Relaxed structures: PbCd2SeTe2

Hydrostatic pressure was applied to PbCd2SeTe2. The atoms and the lattice relaxed at each pressure.

PbCd2SeTe2 (Imm2), unstable to distortion according to a learned potential, relaxed in PBEsol (VASP):
{"group": "Imm2", "cell": {"a": 4.53, "b": 4.709, "c": 20.102}, "sites": [["Cd", "2b", 0, 0.5, 0.3325], ["Cd", "2b", 0, 0.5, 0.6732], ["Pb", "2b", 0, 0.5, 0.9901], ["Se", "2a", 0, 0, 0.9033], ["Te", "2a", 0, 0, 0.2553], ["Te", "2a", 0, 0, 0.5956]]}

PbCd2SeTe2 (Imm2), unstable to distortion according to a learned potential, relaxed in LDA (SIESTA):
{"group": "Imm2", "cell": {"a": 4.481, "b": 4.682, "c": 19.936}, "sites": [["Cd", "2b", 0, 0.5, 0.3318], ["Cd", "2b", 0, 0.5, 0.6734], ["Pb", "2b", 0, 0.5, 0.9901], ["Se", "2a", 0, 0, 0.9027], ["Te", "2a", 0, 0, 0.2555], ["Te", "2a", 0, 0, 0.5964]]}

PbCd2SeTe2 (Imm2), at 2 GPa, relaxed in r2SCAN (VASP):
{"group": "Imm2", "cell": {"a": 4.475, "b": 4.684, "c": 20.074}, "sites": [["Cd", "2b", 0, 0.5, 0.3324], ["Cd", "2b", 0, 0.5, 0.6729], ["Pb", "2b", 0, 0.5, 0.9897], ["Se", "2a", 0, 0, 0.9036], ["Te", "2a", 0, 0, 0.2557], ["Te", "2a", 0, 0, 0.5956]]}

PbCd2SeTe2 (Imm2), at 2 GPa, relaxed in PBEsol (VASP):
{"group": "Imm2", "cell": {"a": 4.429, "b": 4.644, "c": 19.893}, "sites": [["Cd", "2b", 0, 0.5, 0.3322], ["Cd", "2b", 0, 0.5, 0.6727], ["Pb", "2b", 0, 0.5, 0.9898], ["Se", "2a", 0, 0, 0.9037], ["Te", "2a", 0, 0, 0.2557], ["Te", "2a", 0, 0, 0.5959]]}

PbCd2SeTe2 (Imm2), at 2 GPa, relaxed in LDA (SIESTA):
{"group": "Imm2", "cell": {"a": 4.387, "b": 4.624, "c": 19.769}, "sites": [["Cd", "2a", 0, 0, 0.3316], ["Cd", "2a", 0, 0, 0.6729], ["Pb", "2a", 0, 0, 0.9898], ["Se", "2b", 0, 0.5, 0.9032], ["Te", "2b", 0, 0.5, 0.2559], ["Te", "2b", 0, 0.5, 0.5966]]}

PbCd2SeTe2 (Imm2), at 4 GPa, relaxed in r2SCAN (VASP):
{"group": "Imm2", "cell": {"a": 4.381, "b": 4.628, "c": 19.931}, "sites": [["Cd", "2a", 0, 0, 0.3321], ["Cd", "2a", 0, 0, 0.6723], ["Pb", "2a", 0, 0, 0.9895], ["Se", "2b", 0, 0.5, 0.9042], ["Te", "2b", 0, 0.5, 0.2561], ["Te", "2b", 0, 0.5, 0.5959]]}

PbCd2SeTe2 (Imm2), at 4 GPa, relaxed in PBEsol (VASP):
{"group": "Imm2", "cell": {"a": 4.333, "b": 4.594, "c": 19.752}, "sites": [["Cd", "2a", 0, 0, 0.3319], ["Cd", "2a", 0, 0, 0.6721], ["Pb", "2a", 0, 0, 0.9894], ["Se", "2b", 0, 0.5, 0.9043], ["Te", "2b", 0, 0.5, 0.2561], ["Te", "2b", 0, 0.5, 0.5962]]}

PbCd2SeTe2 (Imm2), at 4 GPa, relaxed in LDA (SIESTA):
{"group": "Imm2", "cell": {"a": 4.298, "b": 4.58, "c": 19.65}, "sites": [["Cd", "2a", 0, 0, 0.3312], ["Cd", "2a", 0, 0, 0.6723], ["Pb", "2a", 0, 0, 0.9895], ["Se", "2b", 0, 0.5, 0.9039], ["Te", "2b", 0, 0.5, 0.2563], ["Te", "2b", 0, 0.5, 0.5969]]}

PbCd2SeTe2 (Imm2), at 6 GPa, relaxed in r2SCAN (VASP):
{"group": "Imm2", "cell": {"a": 4.29, "b": 4.585, "c": 19.839}, "sites": [["Cd", "2a", 0, 0, 0.3317], ["Cd", "2a", 0, 0, 0.6716], ["Pb", "2a", 0, 0, 0.9891], ["Se", "2b", 0, 0.5, 0.9049], ["Te", "2b", 0, 0.5, 0.2565], ["Te", "2b", 0, 0.5, 0.5961]]}

PbCd2SeTe2 (Imm2), at 6 GPa, relaxed in PBEsol (VASP):
{"group": "Imm2", "cell": {"a": 4.239, "b": 4.56, "c": 19.645}, "sites": [["Cd", "2b", 0, 0.5, 0.3314], ["Cd", "2b", 0, 0.5, 0.6712], ["Pb", "2b", 0, 0.5, 0.989], ["Se", "2a", 0, 0, 0.9052], ["Te", "2a", 0, 0, 0.2566], ["Te", "2a", 0, 0, 0.5965]]}

PbCd2SeTe2 (Imm2), at 6 GPa, relaxed in LDA (SIESTA):
{"group": "Imm2", "cell": {"a": 4.211, "b": 4.552, "c": 19.546}, "sites": [["Cd", "2b", 0, 0.5, 0.3307], ["Cd", "2b", 0, 0.5, 0.6714], ["Pb", "2b", 0, 0.5, 0.989], ["Se", "2a", 0, 0, 0.9048], ["Te", "2a", 0, 0, 0.2568], ["Te", "2a", 0, 0, 0.5972]]}
